Crystal record: Hf2Zr3TiN6 (Cm)

The starting structure is that of HfN (Fm-3m), with 1/2 of the Hf replaced by Zr and 1/6 of the Hf replaced by Ti in one ordered arrangement.

PBEsol: plane-wave DFT (VASP), gave the structure
PET-MAD-S 1.6: machine-learned potential, relaxed for itself

Computing times, on virtual CPUs of a shared server
Method | k-points | One run
PBEsol (VASP) | 10×10×10 | 4 min on 12 CPUs
PET-MAD-S 1.6 | n/a | under 1 s on 1 CPU
One run is the wall time to compute the 12-atom cell from scratch, at fixed geometry with those k-points, plus any analysis of its bands, orbitals and charges, which differs between methods.

The density of states is a broadened average over interpolated bands, and can be 20% or more from the value at the Fermi level itself. The k-mesh alone can make changes of about 3% in the density of states, so its trend here is hardly resolved.

data_Hf2Zr3TiN6
_symmetry_space_group_name_H-M 'Cm'
_symmetry_Int_Tables_number 8
_cell_length_a 10.528
_cell_length_b 3.168
_cell_length_c 8.978
_cell_angle_alpha 90
_cell_angle_beta 115.27
_cell_angle_gamma 90
loop_
_atom_site_label
_atom_site_fract_x
_atom_site_fract_y
_atom_site_fract_z
N1 0.9989 0 0.2468
N2 0.6635 0 0.5853
N3 0.0062 0 0.7553
N4 0.3358 0 0.9182
N5 0.6578 0 0.0756
N6 0.3374 0 0.4185
Ti1 0.9988 0 0.0007
Zr1 0.6653 0 0.3284
Zr2 0.336 0 0.6713
Zr3 0.3325 0 0.1635
Hf1 0.0003 0 0.499
Hf2 0.6674 0 0.8374

Method | Formation energy (eV/atom) | Volume per atom (Å³) | Bulk modulus (GPa) | Density of states within 0.4 eV of E_F (states/eV per atom)
PBEsol | −1.950 | 11.28 | n/a | 0.35
PET-MAD-S 1.6 | −1.942 | 11.60 | 216 | n/a

It has no band gap in PBEsol, and the states at the Fermi level are mainly Zr d and Ti d.

At 0 K, PET-MAD-S 1.6 finds no imaginary vibration in a supercell of 24 atoms.